Relaxed structures: ZnN2O6

Biaxial strain was applied to ZnN2O6 in the (110) plane. Positive strain is tensile. Indices refer to the conventional cell of the ordered crystal (Pa-3). The atoms and the rest of the lattice relaxed, so that the only stress is the imposed one.

ZnN2O6 (Pa-3), -1.5% biaxial strain in the (110) plane, relaxed in PBEsol (VASP):
{"group": "P2_1/c", "cell": {"a": 7.489, "b": 7.382, "c": 7.505, "beta": 91.75}, "sites": [["N", "4e", 0.1769, 0.6791, 0.3235], ["N", "4e", 0.3224, 0.1741, 0.3209], ["O", "4e", 0.0492, 0.7101, 0.8195], ["O", "4e", 0.1855, 0.5578, 0.2065], ["O", "4e", 0.2112, 0.1789, 0.4432], ["O", "4e", 0.297, 0.6902, 0.4439], ["O", "4e", 0.314, 0.0516, 0.2045], ["O", "4e", 0.4421, 0.2064, 0.8142], ["Zn", "2b", 0.5, 0, 0], ["Zn", "2c", 0, 0, 0.5]]}

ZnN2O6 (Pa-3), -3% biaxial strain in the (110) plane, relaxed in PBEsol (VASP):
{"group": "P2_1/c", "cell": {"a": 7.471, "b": 7.269, "c": 7.536, "beta": 93.52}, "sites": [["N", "4e", 0.177, 0.6818, 0.3239], ["N", "4e", 0.3215, 0.1712, 0.3184], ["O", "4e", 0.0431, 0.7132, 0.8222], ["O", "4e", 0.188, 0.5614, 0.2057], ["O", "4e", 0.2159, 0.1737, 0.442], ["O", "4e", 0.3011, 0.6978, 0.4433], ["O", "4e", 0.3104, 0.048, 0.2012], ["O", "4e", 0.4394, 0.2054, 0.811], ["Zn", "2b", 0.5, 0, 0], ["Zn", "2c", 0, 0, 0.5]]}

ZnN2O6 (Pa-3), -4.5% biaxial strain in the (110) plane, relaxed in PBEsol (VASP):
{"group": "P2_1/c", "cell": {"a": 7.436, "b": 7.157, "c": 7.597, "beta": 95.36}, "sites": [["N", "4e", 0.177, 0.6852, 0.3242], ["N", "4e", 0.3209, 0.1679, 0.3157], ["O", "4e", 0.0369, 0.7164, 0.8253], ["O", "4e", 0.1904, 0.5671, 0.2042], ["O", "4e", 0.2219, 0.1665, 0.4412], ["O", "4e", 0.305, 0.7052, 0.4427], ["O", "4e", 0.3066, 0.0447, 0.1976], ["O", "4e", 0.436, 0.2037, 0.8077], ["Zn", "2b", 0.5, 0, 0], ["Zn", "2c", 0, 0, 0.5]]}

ZnN2O6 (Pa-3), -4.5% biaxial strain in the (110) plane, other dimensions held, relaxed in PBEsol (VASP):
{"group": "P2_1/c", "cell": {"a": 7.327, "b": 7.157, "c": 7.327, "beta": 92.64}, "sites": [["N", "4e", 0.1795, 0.6829, 0.3233], ["N", "4e", 0.3203, 0.1731, 0.3162], ["O", "4e", 0.0429, 0.711, 0.8155], ["O", "4e", 0.194, 0.5561, 0.2071], ["O", "4e", 0.2136, 0.1816, 0.4449], ["O", "4e", 0.3026, 0.7047, 0.4459], ["O", "4e", 0.3042, 0.0459, 0.1986], ["O", "4e", 0.4431, 0.2059, 0.8037], ["Zn", "2b", 0.5, 0, 0], ["Zn", "2c", 0, 0, 0.5]]}
